Crystal record: Tb3Ni8B6 (Fmmm)

The starting structure is that of Eu3Rh8B6 (Fmmm), with Eu replaced by Tb, and Rh replaced by Ni.

VASP relaxed the atoms and the lattice in PBE, with PBE PAW potentials (B, Ni_pv, Tb_3), a 520 eV cutoff, Gaussian smearing of 0.1 eV and 6×6×6 k-points along the computed cell's own vectors. The spins are collinear and spin–orbit coupling is left out, so no moment has an orbital part. An atom's moment is the part within a sphere round it, so the atoms' moments needn't add up to the cell's.

Computing times, on virtual CPUs of a shared Intel Xeon server
Method | k-points | Work | Runs | Total CPU time
PBE (VASP) | 6×6×6 | 1 cell of 17 atoms, relaxed | 6 | 3.5 h
A total includes any relaxation, mostly from another method's geometry, and further runs for band edges, spin states, other properties or references, whose cells and meshes can differ.

The 4f electrons of Tb are frozen in the core, as in Tb³⁺, so no computed moment includes theirs. By Hund's rules the free ion has 9 μB, from spin and orbit together, and a crystal's field can lower that. The PBE formation energy is against the pure elements, each relaxed by the same method, and has no fitted corrections. In a test on known compounds, such values lay typically 0.05 eV per atom from measured enthalpies, and over 0.18 in one case of ten. It doesn't show whether the crystal is stable against other compounds.

The crystal is orthorhombic, Fmmm (No. 69), with a = 5.037 Å, b = 8.646 Å, c = 17.522 Å. These and the sites are of the conventional cell, and the computed one has 17 atoms.

Element | Site | Position | Spin moment in PBE, without the 4f electrons of Tb (μB)
B | 8h | 0, 0.1835, 0 | 0.00
B | 16m | 0, 0.1144, 0.1756 | 0.00
Ni | 16j | 1/4, 1/4, 0.0961 | 0.00
Ni | 8f | 1/4, 1/4, 1/4 | 0.00
Ni | 8i | 0, 0, 0.0723 | 0.00
Tb | 8i | 0, 0, 0.3195 | 0.00
Tb | 4b | 0, 0, 1/2 | 0.00

Net spin moment of the 17-atom cell, without the 4f electrons of Tb: PBE gives 0.00 μB
Formation energy: PBE gives −0.448 eV/atom
Volume: PBE gives 11.22 Å³ per atom

In PBE the state given has no atom with a moment of 0.1 μB or more, and no gap or one of under 0.1 eV. Its spins started with sizes of 1.5 μB on Ni. The crystal was first relaxed from a start with parallel spins, and two other patterns of signs were then tried at that geometry. Both ended with much the same moments as the first. An order that wasn't tried may lie lower. The relaxation kept the symmetry of the atoms and their starting spins. Any distortions of under 0.02 Å were then averaged out.